Relaxed structures: CdGeAsSb

Biaxial strain was applied to CdGeAsSb in the (100) plane. Positive strain is tensile. Indices refer to the conventional cell of the ordered crystal (Cc). The atoms and the rest of the lattice relaxed, so that the only stress is the imposed one.

CdGeAsSb (Cc), relaxed in PBEsol (our DFT code):
{"group": "Cc", "cell": {"a": 8.705, "b": 8.703, "c": 7.244, "beta": 125.75}, "sites": [["As", "4a", 0.373, 0.1135, 0.2509], ["Cd", "4a", 0.0025, 0.1366, 0], ["Ge", "4a", 0.4772, 0.1138, 0.0001], ["Sb", "4a", 0.3509, 0.3653, 0.749]]}

CdGeAsSb (Cc), relaxed in GAM (VASP):
{"group": "Cc", "cell": {"a": 9.036, "b": 9.037, "c": 7.485, "beta": 125.89}, "sites": [["As", "4a", 0.3763, 0.1106, 0.2507], ["Cd", "4a", 0.0012, 0.1351, 0.0001], ["Ge", "4a", 0.478, 0.1135, 0], ["Sb", "4a", 0.3481, 0.3619, 0.7493]]}

CdGeAsSb (Cc), relaxed in PBE0-1/3 (our DFT code):
{"group": "Cc", "cell": {"a": 8.704, "b": 8.7, "c": 7.226, "beta": 125.64}, "sites": [["As", "4a", 0.3749, 0.1109, 0.2507], ["Cd", "4a", 0.0024, 0.1362, 0], ["Ge", "4a", 0.478, 0.1142, 0.0001], ["Sb", "4a", 0.3483, 0.3632, 0.7492]]}

CdGeAsSb (Cc), relaxed in LDA (CP2K):
{"group": "Cc", "cell": {"a": 8.624, "b": 8.621, "c": 7.188, "beta": 125.73}, "sites": [["As", "4a", 0.3735, 0.1136, 0.2511], ["Cd", "4a", 0.0024, 0.1359, 0.0001], ["Ge", "4a", 0.4772, 0.1135, 0.0001], ["Sb", "4a", 0.3505, 0.3647, 0.7488]]}

CdGeAsSb (Cc), -1% biaxial strain in the (100) plane, relaxed in PBEsol (our DFT code):
{"group": "Cc", "cell": {"a": 8.719, "b": 8.616, "c": 7.171, "beta": 125.31}, "sites": [["As", "4a", 0.3725, 0.1146, 0.2516], ["Cd", "4a", 0.0054, 0.1349, 0.0017], ["Ge", "4a", 0.4775, 0.1139, 0.0006], ["Sb", "4a", 0.3482, 0.3651, 0.7462]]}

CdGeAsSb (Cc), -1% biaxial strain in the (100) plane, relaxed in r2SCAN (our DFT code):
{"group": "Cc", "cell": {"a": 8.78, "b": 8.681, "c": 7.197, "beta": 125.5}, "sites": [["As", "4a", 0.3739, 0.1126, 0.2514], ["Cd", "4a", 0.0048, 0.1353, 0.0012], ["Ge", "4a", 0.4776, 0.1139, 0.0008], ["Sb", "4a", 0.3472, 0.3638, 0.7466]]}

CdGeAsSb (Cc), -1% biaxial strain in the (100) plane, relaxed in PBE0-1/3 (our DFT code):
{"group": "Cc", "cell": {"a": 8.71, "b": 8.613, "c": 7.152, "beta": 125.27}, "sites": [["As", "4a", 0.3746, 0.1119, 0.2513], ["Cd", "4a", 0.0048, 0.135, 0.0016], ["Ge", "4a", 0.478, 0.1143, 0.0005], ["Sb", "4a", 0.3462, 0.3632, 0.7467]]}

CdGeAsSb (Cc), +1% biaxial strain in the (100) plane, relaxed in PBEsol (our DFT code):
{"group": "Cc", "cell": {"a": 8.692, "b": 8.79, "c": 7.316, "beta": 126.18}, "sites": [["As", "4a", 0.3738, 0.1128, 0.2506], ["Cd", "4a", 0.5, 0.3624, 0.4986], ["Ge", "4a", 0.4767, 0.1135, 0.9995], ["Sb", "4a", 0.3531, 0.3652, 0.7514]]}

CdGeAsSb (Cc), +1% biaxial strain in the (100) plane, relaxed in r2SCAN (our DFT code):
{"group": "Cc", "cell": {"a": 8.756, "b": 8.856, "c": 7.343, "beta": 126.3}, "sites": [["As", "4a", 0.3751, 0.1111, 0.2504], ["Cd", "4a", 0.4999, 0.3623, 0.4988], ["Ge", "4a", 0.4768, 0.1135, 0.9994], ["Sb", "4a", 0.3517, 0.3639, 0.7516]]}

CdGeAsSb (Cc), +1% biaxial strain in the (100) plane, relaxed in PBE0-1/3 (our DFT code):
{"group": "Cc", "cell": {"a": 8.703, "b": 8.787, "c": 7.297, "beta": 126.02}, "sites": [["As", "4a", 0.3755, 0.1105, 0.2506], ["Cd", "4a", 0.0004, 0.1368, 0.9989], ["Ge", "4a", 0.4776, 0.1139, 0.9996], ["Sb", "4a", 0.35, 0.363, 0.751]]}

CdGeAsSb (Cc), +2% biaxial strain in the (100) plane, relaxed in PBEsol (our DFT code):
{"group": "Cc", "cell": {"a": 8.683, "b": 8.877, "c": 7.314, "beta": 125.8}, "sites": [["As", "4a", 0.1259, 0.3622, 0.7504], ["Cd", "4a", 0.2498, 0.3885, 0.4975], ["Ge", "4a", 0.2725, 0.1366, 0.9986], ["Sb", "4a", 0.1484, 0.1152, 0.2535]]}

CdGeAsSb (Cc), +2% biaxial strain in the (100) plane, relaxed in GAM (VASP):
{"group": "Cc", "cell": {"a": 9.032, "b": 9.219, "c": 7.588, "beta": 126.16}, "sites": [["As", "4a", 0.1228, 0.3598, 0.7505], ["Cd", "4a", 0.2507, 0.3859, 0.4992], ["Ge", "4a", 0.2716, 0.1367, 0.9983], ["Sb", "4a", 0.1514, 0.1116, 0.2521]]}

CdGeAsSb (Cc), +2% biaxial strain in the (100) plane, relaxed in r2SCAN (our DFT code):
{"group": "Cc", "cell": {"a": 8.749, "b": 8.944, "c": 7.347, "beta": 125.99}, "sites": [["As", "4a", 0.1244, 0.3607, 0.7503], ["Cd", "4a", 0.2498, 0.3882, 0.4978], ["Ge", "4a", 0.2724, 0.1368, 0.9986], ["Sb", "4a", 0.1499, 0.1137, 0.2534]]}

CdGeAsSb (Cc), +2% biaxial strain in the (100) plane, relaxed in PBE0-1/3 (our DFT code):
{"group": "Cc", "cell": {"a": 8.702, "b": 8.874, "c": 7.341, "beta": 126.12}, "sites": [["As", "4a", 0.1242, 0.3601, 0.7504], ["Cd", "4a", 0.2495, 0.3873, 0.4982], ["Ge", "4a", 0.2718, 0.1363, 0.9989], ["Sb", "4a", 0.151, 0.1128, 0.2526]]}

CdGeAsSb (Cc), +2% biaxial strain in the (100) plane, relaxed in LDA (CP2K):
{"group": "Cc", "cell": {"a": 8.605, "b": 8.793, "c": 7.255, "beta": 125.74}, "sites": [["As", "4a", 0.1259, 0.3626, 0.7509], ["Cd", "4a", 0.2497, 0.3876, 0.4976], ["Ge", "4a", 0.2726, 0.1368, 0.9987], ["Sb", "4a", 0.1483, 0.1147, 0.2529]]}

CdGeAsSb (Cc), +2% biaxial strain in the (100) plane, other dimensions held, relaxed in PBEsol (our DFT code):
{"group": "Cc", "cell": {"a": 8.765, "b": 8.877, "c": 7.389, "beta": 126.29}, "sites": [["As", "4a", 0.3741, 0.1127, 0.2506], ["Cd", "4a", 0.4997, 0.3625, 0.4987], ["Ge", "4a", 0.4766, 0.1135, 0.9992], ["Sb", "4a", 0.3531, 0.3649, 0.7516]]}

CdGeAsSb (Cc), +2% biaxial strain in the (100) plane, other dimensions held, relaxed in r2SCAN (our DFT code):
{"group": "Cc", "cell": {"a": 8.828, "b": 8.944, "c": 7.415, "beta": 126.43}, "sites": [["As", "4a", 0.3755, 0.1109, 0.2503], ["Cd", "4a", 0.4996, 0.3623, 0.4988], ["Ge", "4a", 0.4767, 0.1135, 0.9992], ["Sb", "4a", 0.3517, 0.3636, 0.7517]]}

CdGeAsSb (Cc), +2% biaxial strain in the (100) plane, other dimensions held, relaxed in PBE0-1/3 (our DFT code):
{"group": "Cc", "cell": {"a": 8.764, "b": 8.874, "c": 7.369, "beta": 126.18}, "sites": [["As", "4a", 0.3759, 0.1102, 0.2504], ["Cd", "4a", 0.5, 0.3631, 0.499], ["Ge", "4a", 0.4775, 0.1139, 0.9993], ["Sb", "4a", 0.3502, 0.3628, 0.7514]]}
